Computed properties of PVSe2Te2 (P2/m)

PVSe2Te2 was derived from SbVSe2Te2 (P2/m; itself made from TiTe2 by substitution) by replacing Sb by P.

How was it computed?
VASP relaxed the cell in PBE+D3(BJ), with PBE PAW potentials (P, V_sv, Se, Te), a 500 eV cutoff, Gaussian smearing of 0.1 eV.

Computing times, on virtual CPUs of a shared server
Method | k-points | One run
PBE+D3(BJ) (VASP) | 5×5×5 | 3.6 min on 8 CPUs
One run is the wall time to compute the 12-atom cell from scratch, at fixed geometry with those k-points, plus any analysis of its bands, orbitals and charges, which differs between methods.

The density of states is a broadened average over interpolated bands, and can be 20% or more from the value at the Fermi level itself. The formation energy's elemental references include orthorhombic P. Bulk PVSe2Te2 was computed with one antiparallel order, which can lower its symmetry. At its relaxed geometry under PBE+D3(BJ), the parallel order ends about 45 meV per magnetic atom higher, and no other order was tried.

What does the calculation predict?
Formation energy (eV/atom): PBE+D3(BJ) gives −0.218
Volume per atom (Å³): PBE+D3(BJ) gives 22.40
Density of states within 0.4 eV of E_F (states/eV per atom): PBE+D3(BJ) gives 0.42

It has no band gap in PBE+D3(BJ).

Where are the atoms?
The crystal is monoclinic (P2/m). Its 12-atom cell in extended XYZ format, in Å:
12
Lattice="1.4292 -3.1261 5.9341 1.7367 -2.9663 -5.9341 4.2743 6.0899 -0.1029" pbc="T T T"
V 2.137 3.045 -0.051
V 3.72 -0.001 -0.051
Se 1.871 -0.962 -1.367
Se 3.986 4.006 1.264
Se 3.454 -4.008 -1.367
Se 5.569 0.959 1.264
P 0 0 0
P 1.583 -3.046 0
Te 1.882 0.978 1.643
Te 5.558 -0.981 -1.746
Te 3.465 -2.068 1.643
Te 3.975 2.065 -1.746